Relaxed structures: WMo2SnS8

One point defect at a time was put into WMo2SnS8: S vacancy (site 3 of 8); S-on-Mo antisite (site 1 of 2); Mo vacancy (site 2 of 2). The perfect cell has 36 atoms. Its lattice was held, and the atoms relaxed.

WMo2SnS8 (P3m1), relaxed in rVV10:
{"group": "P3m1", "cell": {"a": 3.324, "c": 24.642}, "sites": [["Mo", "1b", "1/3", "2/3", 0.1236], ["Mo", "1c", "2/3", "1/3", 0.8753], ["S", "1b", "1/3", "2/3", 0.3063], ["S", "1b", "1/3", "2/3", 0.4426], ["S", "1b", "1/3", "2/3", 0.8127], ["S", "1b", "1/3", "2/3", 0.938], ["S", "1c", "2/3", "1/3", 0.061], ["S", "1c", "2/3", "1/3", 0.1863], ["S", "1c", "2/3", "1/3", 0.5637], ["S", "1c", "2/3", "1/3", 0.6894], ["Sn", "1c", "2/3", "1/3", 0.3745], ["W", "1b", "1/3", "2/3", 0.6265]]}

WMo2SnS8 (P3m1), relaxed in r2SCAN+rVV10:
{"group": "P3m1", "cell": {"a": 3.275, "c": 24.719}, "sites": [["Mo", "1b", "1/3", "2/3", 0.1235], ["Mo", "1c", "2/3", "1/3", 0.8753], ["S", "1b", "1/3", "2/3", 0.3079], ["S", "1b", "1/3", "2/3", 0.4412], ["S", "1b", "1/3", "2/3", 0.8136], ["S", "1b", "1/3", "2/3", 0.937], ["S", "1c", "2/3", "1/3", 0.0619], ["S", "1c", "2/3", "1/3", 0.1852], ["S", "1c", "2/3", "1/3", 0.5647], ["S", "1c", "2/3", "1/3", 0.6884], ["Sn", "1c", "2/3", "1/3", 0.3746], ["W", "1b", "1/3", "2/3", 0.6266]]}

A neutral S vacancy (site 3 of 8) in WMo2SnS8 (P3m1), 36-atom cell, relaxed in rVV10 (doubtful: the cells may differ in a second way, such as a distortion that only some of them made, so their differences needn't come from the stated change):
35
Lattice="0 5.7566 0 -4.9854 -2.8783 0 0 0 24.6419" pbc="T T T"
S -4.893 -0.946 1.46
S -3.23 1.935 1.46
S -1.57 4.814 1.46
Mo -4.893 0.975 2.998
Mo -1.57 0.974 3.004
Mo -3.23 3.852 3.004
S -4.893 -0.941 4.541
S -3.236 1.931 4.547
S -1.565 4.81 4.548
S -3.321 -1.876 7.482
S -1.49 1.002 7.483
S -4.898 0.522 7.956
Sn -1.614 -0.925 8.975
Sn -3.197 1.954 8.976
Sn -4.898 -1.209 10.112
S -3.034 0.35 10.937
S -1.775 3.229 10.936
S -4.885 -0.856 13.858
S -1.554 -0.844 13.87
S -3.23 2.034 13.87
W -3.219 -1.808 15.412
W -4.885 1.069 15.412
W -1.565 1.071 15.413
S -4.885 -0.851 16.958
S -1.56 -0.848 16.964
S -3.225 2.03 16.964
S -3.225 -1.85 19.994
S -4.887 1.028 19.994
S -1.563 1.028 19.994
Mo -4.887 -0.891 21.537
Mo -1.563 -0.891 21.537
Mo -3.225 1.987 21.537
S -3.225 -1.851 23.08
S -4.887 1.027 23.08
S -1.563 1.027 23.08

A neutral S-on-Mo antisite (site 1 of 2) in WMo2SnS8 (P3m1), 36-atom cell, relaxed in rVV10:
36
Lattice="0 5.7566 0 -4.9854 -2.8783 0 0 0 24.6419" pbc="T T T"
S -1.602 -0.838 1.513
S -3.401 1.802 1.513
S -0.098 1.973 1.498
Mo -1.647 1.011 3.064
S -2.648 3.445 3.057
Mo -0.04 3.796 3.064
S -1.608 -0.843 4.61
S -3.399 1.81 4.61
S -0.089 1.968 4.62
S -1.681 0.951 7.52
S -3.318 3.832 7.518
S -0.004 3.854 7.52
Sn -1.684 -0.949 9.216
Sn -3.346 1.929 9.216
Sn -0.02 1.928 9.174
S -3.37 -1.895 10.884
S -1.684 0.986 10.885
S -0.037 3.84 10.885
S -1.701 -0.939 13.899
S -3.363 1.939 13.899
S -0.039 1.939 13.901
W -3.363 -1.899 15.449
W -1.701 0.979 15.449
W -0.039 3.857 15.449
S -1.701 -0.94 16.997
S -3.363 1.939 16.997
S -0.039 1.939 16.998
S -3.352 -1.905 20.063
S -1.691 0.973 20.064
S -0.029 3.852 20.064
Mo -1.691 -0.946 21.607
Mo -3.352 1.933 21.607
Mo -0.029 1.933 21.607
S -3.353 -1.905 23.151
S -1.689 0.973 23.151
S -0.028 3.85 23.151

A neutral S-on-Mo antisite (site 1 of 2) in WMo2SnS8 (P3m1), 36-atom cell, relaxed in r2SCAN+rVV10:
36
Lattice="0 5.6722 0 -4.9122 -2.8361 0 0 0 24.7195" pbc="T T T"
S -1.585 -0.84 1.54
S -3.342 1.788 1.54
S -0.086 1.938 1.518
Mo -1.617 0.99 3.063
S -2.606 3.393 3.063
Mo -0.031 3.737 3.063
S -1.587 -0.843 4.585
S -3.34 1.792 4.585
S -0.077 1.933 4.599
S -3.28 -1.89 7.588
S -1.651 0.944 7.588
S -0.008 3.79 7.588
Sn -1.658 -0.936 9.24
Sn -3.295 1.9 9.24
Sn -0.019 1.899 9.227
S -3.308 -1.874 10.884
S -1.663 0.964 10.883
S -0.031 3.79 10.883
S -1.677 -0.925 13.972
S -3.315 1.911 13.972
S -0.04 1.911 13.972
W -3.315 -1.87 15.501
W -1.677 0.966 15.501
W -0.04 3.802 15.501
S -1.677 -0.925 17.029
S -3.315 1.911 17.029
S -0.04 1.911 17.03
S -3.308 -1.874 20.151
S -1.67 0.962 20.151
S -0.033 3.798 20.151
Mo -1.67 -0.929 21.676
Mo -3.308 1.907 21.676
Mo -0.033 1.907 21.676
S -3.308 -1.874 23.2
S -1.669 0.961 23.202
S -0.032 3.797 23.202

A neutral Mo vacancy (site 2 of 2) in WMo2SnS8 (P3m1), 36-atom cell, relaxed in rVV10:
35
Lattice="0 5.7566 0 -4.9854 -2.8783 0 0 0 24.6419" pbc="T T T"
S -1.667 -0.959 1.48
S -3.329 1.919 1.477
S -0.006 1.919 1.47
Mo -3.33 -1.919 3.019
Mo -1.667 0.96 3.019
Mo -0.005 3.838 3.019
S -1.667 -0.959 4.563
S -3.329 1.919 4.563
S -0.006 1.919 4.562
S -3.329 -1.919 7.545
S -1.667 0.96 7.545
S -0.006 3.838 7.545
Sn -1.667 -0.959 9.225
Sn -3.329 1.919 9.225
Sn -0.006 1.919 9.225
S -3.329 -1.919 10.905
S -1.667 0.96 10.905
S -0.006 3.838 10.905
S -1.667 -0.959 13.912
S -3.329 1.919 13.911
S -0.006 1.919 13.913
W -3.329 -1.918 15.461
W -1.667 0.959 15.461
W -0.006 3.838 15.461
S -1.667 -0.959 17.009
S -3.329 1.919 17.006
S -0.006 1.919 17.014
S -1.789 0.973 20.071
S -4.919 1.059 20.071
S -3.28 3.726 20.071
Mo -1.667 -0.959 21.225
Mo -3.329 1.919 21.916
S -1.721 0.844 23.073
S -3.202 3.849 23.073
S -0.079 3.942 23.073

A neutral Mo vacancy (site 2 of 2) in WMo2SnS8 (P3m1), 36-atom cell, relaxed in r2SCAN+rVV10:
35
Lattice="0 5.6722 0 -4.9122 -2.8361 0 0 0 24.7195" pbc="T T T"
S -1.643 -0.945 1.497
S -3.28 1.891 1.492
S -0.005 1.891 1.489
Mo -3.281 -1.891 3.017
Mo -1.643 0.946 3.017
Mo -0.005 3.781 3.017
S -1.643 -0.945 4.543
S -3.28 1.891 4.543
S -0.005 1.891 4.542
S -3.28 -1.891 7.609
S -1.643 0.946 7.609
S -0.005 3.782 7.609
Sn -1.643 -0.945 9.256
Sn -3.28 1.891 9.256
Sn -0.005 1.891 9.256
S -3.28 -1.89 10.903
S -1.643 0.945 10.903
S -0.006 3.781 10.903
S -1.643 -0.945 13.991
S -3.28 1.891 13.99
S -0.005 1.891 13.992
W -3.28 -1.89 15.52
W -1.643 0.945 15.52
W -0.006 3.781 15.52
S -1.643 -0.945 17.049
S -3.28 1.891 17.044
S -0.005 1.891 17.052
S -4.844 1.049 20.154
S -1.769 0.957 20.154
S -3.227 3.666 20.154
Mo -1.643 -0.945 21.306
Mo -3.28 1.891 21.97
S -1.696 0.83 23.123
S -3.154 3.793 23.123
S -0.079 3.885 23.123
